Computed properties of Mg2Ag3In3 (P-6m2)

The starting structure is that of MgCd3 (P6_3/mmc), with Cd replaced by equal parts of Ag and In in one ordered arrangement.

How was it computed?
Structure relaxed by PBE in the program GPAW. Relaxed separately: the machine-learned potential PET-OMat-S.

Computing times, on virtual CPUs of a shared server
Method | k-points | One run
PBE (GPAW) | 7×7×8 | 4 min on 2 CPUs
SCAN (VASP) | 7×7×8 | not given
PET-OMat-S | n/a | under 1 s on 1 CPU
One run is the wall time to compute the 8-atom cell from scratch, at fixed geometry with those k-points, plus any analysis of its bands, orbitals and charges, which differs between methods.

The density of states is a broadened average over interpolated bands, and can be 20% or more from the value at the Fermi level itself.

Where are the atoms?
The crystal is hexagonal (P-6m2). Its primitive cell in POSCAR format:
Mg2Ag3In3
1.0
-3.1766 -5.502 0
6.3531 0 0
0 0 4.7641
Mg Ag In
2 3 3
Direct
0.6667 0.3333 0.5
0.3333 0.6667 0
0.6535 0.8268 0.5
0.1732 0.3465 0.5
0.1732 0.8268 0.5
0.3264 0.1632 0
0.8368 0.1632 0
0.8368 0.6736 0

What does the calculation predict?
Property | Method and value
Formation energy (eV/atom) | PBE gives −0.091, PET-OMat-S gives −0.101
Volume per atom (Å³) | PBE gives 20.82, PET-OMat-S gives 21.03
Bulk modulus (GPa) | PET-OMat-S gives 51
Density of states at E_F (states/eV per atom) | PBE gives 0.30
Highest phonon at Γ (cm⁻¹) | PET-OMat-S gives 232

It has no band gap in PBE. Local-orbital LDA in the program SIESTA disagrees on the bulk modulus, giving 78 GPa.

What is known of its stability?
At 0 K, local-orbital LDA in the program SIESTA finds no imaginary vibration at the zone centre.